Relaxed structures: Cu2In

In Cu2In, every Cu atom was replaced by Ni, Ag or Au. Each began in the structure of Cu2In, and the atoms and the lattice relaxed within its symmetry.

Cu2In (P63/mmc), unstable to distortion according to a learned potential, relaxed in PBEsol (Quantum ESPRESSO):
{"group": "P6_3/mmc", "cell": {"a": 4.378, "c": 5.252}, "sites": [["Cu", "2a", 0, 0, 0], ["Cu", "2d", "1/3", "2/3", 0.75], ["In", "2c", "1/3", "2/3", 0.25]]}

Cu2In (P63/mmc), unstable to distortion according to a learned potential, relaxed in optB88-vdW (SIESTA):
{"group": "P6_3/mmc", "cell": {"a": 4.481, "c": 5.391}, "sites": [["Cu", "2a", 0, 0, 0], ["Cu", "2d", "1/3", "2/3", 0.75], ["In", "2c", "1/3", "2/3", 0.25]]}

Ni2In (P63/mmc), unstable to distortion according to a learned potential, relaxed in optB88-vdW (SIESTA):
{"group": "P6_3/mmc", "cell": {"a": 4.328, "c": 5.259}, "sites": [["In", "2c", "1/3", "2/3", 0.25], ["Ni", "2a", 0, 0, 0], ["Ni", "2d", "1/3", "2/3", 0.75]]}

Ag2In (P63/mmc), unstable to distortion according to a learned potential, relaxed in optB88-vdW (SIESTA):
{"group": "P6_3/mmc", "cell": {"a": 4.84, "c": 5.869}, "sites": [["Ag", "2a", 0, 0, 0], ["Ag", "2d", "1/3", "2/3", 0.75], ["In", "2c", "1/3", "2/3", 0.25]]}

Au2In (P63/mmc), unstable to distortion according to a learned potential, relaxed in optB88-vdW (SIESTA):
{"group": "P6_3/mmc", "cell": {"a": 4.867, "c": 5.831}, "sites": [["Au", "2a", 0, 0, 0], ["Au", "2d", "1/3", "2/3", 0.75], ["In", "2c", "1/3", "2/3", 0.25]]}

Au2In (P63/mmc), held on the lattice of Cu2In, relaxed in r2SCAN (VASP):
{"group": "P6_3/mmc", "cell": {"a": 4.416, "c": 5.299}, "sites": [["Au", "2a", 0, 0, 0], ["Au", "2d", "1/3", "2/3", 0.75], ["In", "2c", "1/3", "2/3", 0.25]]}

Au2In (P63/mmc), held on the lattice of Cu2In, relaxed in PBEsol (Quantum ESPRESSO):
{"group": "P6_3/mmc", "cell": {"a": 4.378, "c": 5.251}, "sites": [["Au", "2a", 0, 0, 0], ["Au", "2d", "1/3", "2/3", 0.75], ["In", "2c", "1/3", "2/3", 0.25]]}

Au2In (P63/mmc), held on the lattice of Cu2In, relaxed in optB88-vdW (SIESTA):
{"group": "P6_3/mmc", "cell": {"a": 4.481, "c": 5.39}, "sites": [["Au", "2a", 0, 0, 0], ["Au", "2d", "1/3", "2/3", 0.75], ["In", "2c", "1/3", "2/3", 0.25]]}
